Relaxed structures: MgZn3O4

In MgZn3O4, one Zn atom in 12 (site 2 of 3) was replaced by Al, Mn or Sn. All runs used one cell of 32 atoms, in which the atoms and the lattice relaxed.

Al substituting for Zn (site 2 of 3) in MgZn3O4 (Cm), 1 in 12, relaxed in PBE:
32
Lattice="-2.6836 -3.2894 4.9984 -2.6836 3.2894 4.9984 -9.2779 3.2894 -4.9811" pbc="T T T"
O -7.397 3.289 -1.634
O -4.568 1.652 -1.372
O -10.356 3.289 -1.251
Mg -11.482 1.645 -0.812
Mg -11.482 4.934 -0.812
Al -8.748 3.289 -0.413
O -8.673 1.786 0.616
O -8.673 4.793 0.616
O -2.67 0 0.723
O -5.915 0 1.118
O -11.849 1.644 1.144
O -5.874 3.289 1.132
O -11.849 4.935 1.144
Zn -0.898 0 1.645
Zn -6.861 1.655 1.687
Zn -4.145 0 2.091
Zn -10.117 1.666 2.109
Zn -10.117 4.913 2.109
O -3.955 -1.631 3.235
O -3.955 1.631 3.235
O -9.945 3.289 3.244
O -7.252 1.638 3.626
O -13.201 3.289 3.659
Mg -8.193 0 4.188
Mg -8.185 3.289 4.176
Zn -5.45 -1.643 4.567
Zn -5.45 1.643 4.567
Zn -11.43 3.289 4.561
O -5.363 0 5.703
Zn -3.604 0 6.66
Zn -9.544 1.634 6.686
Zn -6.791 0 7.111

Mn substituting for Zn (site 2 of 3) in MgZn3O4 (Cm), 1 in 12, spin-polarized, relaxed in PBE:
32
Lattice="-2.693 -3.2967 5.0072 -2.693 3.2967 5.0072 -9.2987 3.2967 -4.9835" pbc="T T T"
O -7.262 3.297 -1.782
O -4.55 1.645 -1.351
O -10.587 3.297 -1.352
Mn -8.764 3.297 -0.415
O -2.677 0 0.715
O -8.664 1.623 0.747
O -8.664 4.97 0.747
O -5.884 0 1.132
O -11.891 1.647 1.147
O -5.899 3.297 1.125
O -11.891 4.946 1.147
Zn -0.905 0 1.674
Zn -6.882 1.641 1.697
Zn -12.891 3.297 1.705
Zn -4.129 0 2.105
Zn -10.13 1.649 2.112
Zn -10.13 4.945 2.112
O -4 -1.653 3.23
O -4 1.653 3.23
O -9.986 3.297 3.244
O -7.243 1.652 3.656
O -13.248 3.297 3.669
Mg -2.241 -1.654 4.167
Mg -8.202 0 4.176
Mg -2.241 1.654 4.167
Mg -8.217 3.297 4.181
Zn -5.467 -1.649 4.585
Zn -5.467 1.649 4.585
Zn -11.464 3.297 4.592
O -5.369 0 5.725
Zn -9.575 1.655 6.704
Zn -6.834 0 7.103

Sn substituting for Zn (site 2 of 3) in MgZn3O4 (Cm), 1 in 12, relaxed in PBE:
32
Lattice="-2.7106 -3.3105 5.0286 -2.7106 3.3105 5.0286 -9.4604 3.3105 -5.0592" pbc="T T T"
O -11.031 3.31 -1.549
O -4.603 1.643 -1.36
Sn -8.963 3.31 -0.478
O -2.714 0 0.683
O -8.709 1.563 0.796
O -5.899 0 1.129
O -12.049 1.65 1.099
O -5.973 3.31 1.094
O -12.049 4.971 1.099
Zn -0.944 0 1.633
Zn -6.896 1.627 1.721
Zn -13.073 3.31 1.658
Zn -4.126 0 2.119
Zn -10.275 1.663 2.073
Zn -10.275 4.958 2.073
O -4.098 -1.686 3.222
O -9.983 0 3.18
O -4.098 1.686 3.222
O -10.115 3.31 3.229
O -13.433 3.31 3.644
O -7.314 1.667 3.668
Mg -2.346 -1.692 4.161
Mg -8.245 0 4.173
Mg -2.346 1.692 4.161
Mg -8.315 3.31 4.179
Zn -5.541 -1.656 4.6
Zn -5.541 1.656 4.6
Zn -11.626 3.31 4.562
O -5.405 0 5.75
O -11.42 1.748 5.824
Zn -9.606 1.683 6.749
Zn -6.918 0 7.094
